Relaxed structures: CoCu

A uniaxial stress strained CoCu along [1-100]. Positive strain is tensile. The atoms and the rest of the lattice relaxed, so that the only stress is the imposed one.

CoCu (P63/mmc), -0.8% uniaxial strain along [1-100], spin-polarized, relaxed in PBEsol (VASP):
{"group": "Cmcm", "cell": {"a": 2.465, "b": 4.219, "c": 8.338}, "sites": [["Co", "4c", 0, 0.3366, 0.75], ["Cu", "4a", 0, 0, 0]]}

CoCu (P63/mmc), +0.8% uniaxial strain along [1-100], spin-polarized, relaxed in PBEsol (VASP):
{"group": "Cmcm", "cell": {"a": 2.447, "b": 4.287, "c": 8.316}, "sites": [["Co", "4c", 0, 0.3305, 0.25], ["Cu", "4a", 0, 0, 0]]}

CoCu (P63/mmc), +1.6% uniaxial strain along [1-100], spin-polarized, relaxed in PBEsol (VASP):
{"group": "Cmcm", "cell": {"a": 2.439, "b": 4.321, "c": 8.302}, "sites": [["Co", "4c", 0, 0.3279, 0.25], ["Cu", "4a", 0, 0, 0]]}

CoCu (P63/mmc), +1.6% uniaxial strain along [1-100], other dimensions held, spin-polarized, relaxed in PBEsol (VASP):
{"group": "Cmcm", "cell": {"a": 2.455, "b": 4.321, "c": 8.327}, "sites": [["Co", "4c", 0, 0.3296, 0.25], ["Cu", "4a", 0, 0, 0]]}
